Relaxed structures: Au7AgIn6Sn2

One point defect at a time was put into Au7AgIn6Sn2: Ag-on-Sn antisite (next to 2 Ag and 5 Au); Au vacancy (site 2 of 5). The perfect cell has 32 atoms. Its lattice was held, and the atoms relaxed.

Au7AgIn6Sn2 (Pmm2), relaxed in PBEsol:
{"group": "Pmm2", "cell": {"a": 3.64, "b": 8.651, "c": 10.503}, "sites": [["Ag", "1c", 0.5, 0, 0.5876], ["Au", "1a", 0, 0, 0.088], ["Au", "1b", 0, 0.5, 0.0902], ["Au", "1d", 0.5, 0.5, 0.5911], ["Au", "2g", 0, 0.2508, 0.9122], ["Au", "2h", 0.5, 0.2489, 0.4107], ["In", "1c", 0.5, 0, 0.8545], ["In", "1d", 0.5, 0.5, 0.856], ["In", "2g", 0, 0.2523, 0.6472], ["In", "2h", 0.5, 0.2494, 0.1429], ["Sn", "1a", 0, 0, 0.3518], ["Sn", "1b", 0, 0.5, 0.3546]]}

A neutral Ag-on-Sn antisite (next to 2 Ag and 5 Au) in Au7AgIn6Sn2 (Pmm2), 32-atom cell, relaxed in PBEsol:
32
Lattice="7.2795 0 0 0 8.6508 0 -3.6398 0 10.5029" pbc="T T T"
Au 1.82 0 0.898
Au 5.46 0 0.867
Au 5.46 4.325 0.879
Au 1.82 4.325 0.954
In -0.036 2.109 1.537
In 3.676 6.542 1.537
In 3.674 2.107 1.559
In -0.034 6.544 1.559
Sn 1.82 0 3.732
Ag 5.46 0 3.66
Sn 1.82 4.325 3.726
Sn 5.46 4.325 3.677
Au -0.04 2.159 4.345
Au 3.684 2.158 4.319
Au -0.044 6.492 4.319
Au 3.68 6.491 4.345
Ag 3.985 0.023 6.139
Ag -0.345 8.627 6.139
Au 3.343 4.296 6.278
Au 0.296 4.354 6.278
In 1.79 1.906 6.727
In 1.849 6.744 6.727
In -1.788 2.427 6.752
In -1.852 6.224 6.752
In 3.672 0.24 8.962
In 3.618 4.08 9.039
In 0.022 4.57 9.039
In -0.033 8.41 8.962
Au 1.532 2.142 9.503
Au -1.546 2.185 9.545
Au -2.093 6.465 9.545
Au 2.108 6.509 9.503

A neutral Au vacancy (site 2 of 5) in Au7AgIn6Sn2 (Pmm2), 32-atom cell, relaxed in PBEsol:
31
Lattice="7.2795 0 0 0 8.6508 0 -3.6398 0 10.5029" pbc="T T T"
Au 1.613 0.03 0.906
Au 5.666 0.03 0.906
Au 2.048 4.344 0.984
Au 5.231 4.344 0.984
In 0 6.338 1.444
In 3.64 2.003 1.501
In 0 2.36 1.538
In 3.64 6.685 1.714
Sn 1.794 8.602 3.711
Sn 5.486 8.602 3.711
Sn 1.837 4.327 3.777
Sn 5.443 4.327 3.777
Au 0 2.142 4.295
Au 3.64 2.09 4.34
Au 0 6.46 4.315
Au 3.64 4.432 6.065
Ag 3.64 8.509 6.061
Ag 0 0.003 6.207
Au 0 4.29 6.237
In -1.861 2.171 6.766
In 1.861 2.171 6.766
In -1.809 6.453 6.783
In 1.809 6.453 6.783
In 3.64 8.437 8.911
In 0 0.2 9.045
In 0 4.149 8.995
In 3.64 4.56 8.952
Au -2.077 2.209 9.543
Au 2.077 2.209 9.543
Au -1.569 6.492 9.592
Au 1.569 6.492 9.592

A neutral Au vacancy (site 2 of 5) in Au7AgIn6Sn2 (Pmm2), 32-atom cell, relaxed in r2SCAN:
31
Lattice="7.5113 0 0 0 8.5632 0 -3.7556 0 10.6023" pbc="T T T"
Au 1.842 0.005 0.953
Au 5.669 0.005 0.953
Au 1.953 4.308 1.033
Au 5.558 4.308 1.033
In 3.756 2.103 1.482
In 0 2.192 1.492
In 0 6.392 1.478
In 3.756 6.489 1.747
Sn 1.853 4.265 3.839
Sn 5.659 4.265 3.839
Sn 1.84 8.553 3.764
Sn 5.671 8.553 3.764
Au 0 2.122 4.304
Au 3.756 2.085 4.289
Au 0 6.417 4.319
Au 3.756 4.344 6.096
Ag 3.756 8.476 6.112
Au 0 4.286 6.346
Ag 0 8.55 6.295
In -1.878 2.168 6.844
In 1.878 2.168 6.844
In -1.921 6.385 6.82
In 1.921 6.385 6.82
In 3.756 4.293 8.966
In 3.756 8.561 8.992
In 0 4.331 9.13
In 0 8.527 9.124
Au -1.901 2.178 9.651
Au 1.901 2.178 9.651
Au -1.916 6.408 9.657
Au 1.916 6.408 9.657
